Relaxed structures: Nb2SC

In Nb2SC, one S atom in 8 was replaced by Se or Te. All runs used one cell of 32 atoms, in which the atoms and the lattice relaxed.

Se substituting for S in Nb2SC (P63/mmc), 1 in 8, relaxed in r2SCAN (VASP):
{"group": "P-6m2", "cell": {"a": 6.663, "c": 11.586}, "sites": [["C", "2h", "1/3", "2/3", 0.2437], ["C", "6n", 0.3329, 0.1665, 0.2503], ["Nb", "2g", 0, 0, 0.1556], ["Nb", "2i", "2/3", "1/3", 0.3435], ["Nb", "6n", 0.17, 0.3399, 0.3409], ["Nb", "6n", 0.5017, 0.0034, 0.1543], ["S", "1e", "2/3", "1/3", 0], ["S", "3j", 0.166, 0.3321, 0], ["S", "3k", 0.0018, 0.5009, 0.5], ["Se", "1b", 0, 0, 0.5]]}

Se substituting for S in Nb2SC (P63/mmc), 1 in 8, relaxed in PBEsol (VASP):
{"group": "P-6m2", "cell": {"a": 6.545, "c": 11.618}, "sites": [["C", "2h", "1/3", "2/3", 0.2433], ["C", "6n", 0.3333, 0.1667, 0.2502], ["Nb", "2g", 0, 0, 0.1539], ["Nb", "2i", "2/3", "1/3", 0.346], ["Nb", "6n", 0.1704, 0.3408, 0.3427], ["Nb", "6n", 0.502, 0.004, 0.1522], ["S", "1e", "2/3", "1/3", 0], ["S", "3j", 0.1659, 0.3318, 0], ["S", "3k", 0.0023, 0.5011, 0.5], ["Se", "1b", 0, 0, 0.5]]}

Te substituting for S in Nb2SC (P63/mmc), 1 in 8, relaxed in r2SCAN (VASP):
{"group": "P-6m2", "cell": {"a": 6.686, "c": 11.681}, "sites": [["C", "2h", "1/3", "2/3", 0.2351], ["C", "6n", 0.3328, 0.1664, 0.2496], ["Nb", "2g", 0, 0, 0.1543], ["Nb", "2i", "2/3", "1/3", 0.3417], ["Nb", "6n", 0.1735, 0.347, 0.3357], ["Nb", "6n", 0.5038, 0.0076, 0.1519], ["S", "1e", "2/3", "1/3", 0], ["S", "3j", 0.1652, 0.3304, 0], ["S", "3k", 0.0038, 0.5019, 0.5], ["Te", "1b", 0, 0, 0.5]]}

Te substituting for S in Nb2SC (P63/mmc), 1 in 8, relaxed in PBEsol (VASP):
{"group": "P-6m2", "cell": {"a": 6.562, "c": 11.724}, "sites": [["C", "2h", "1/3", "2/3", 0.2342], ["C", "6n", 0.3337, 0.1668, 0.2497], ["Nb", "2g", 0, 0, 0.1528], ["Nb", "2i", "2/3", "1/3", 0.345], ["Nb", "6n", 0.1745, 0.3489, 0.3375], ["Nb", "6n", 0.5045, 0.009, 0.1497], ["S", "1e", "2/3", "1/3", 0], ["S", "3j", 0.1649, 0.3298, 0], ["S", "3k", 0.005, 0.5025, 0.5], ["Te", "1b", 0, 0, 0.5]]}
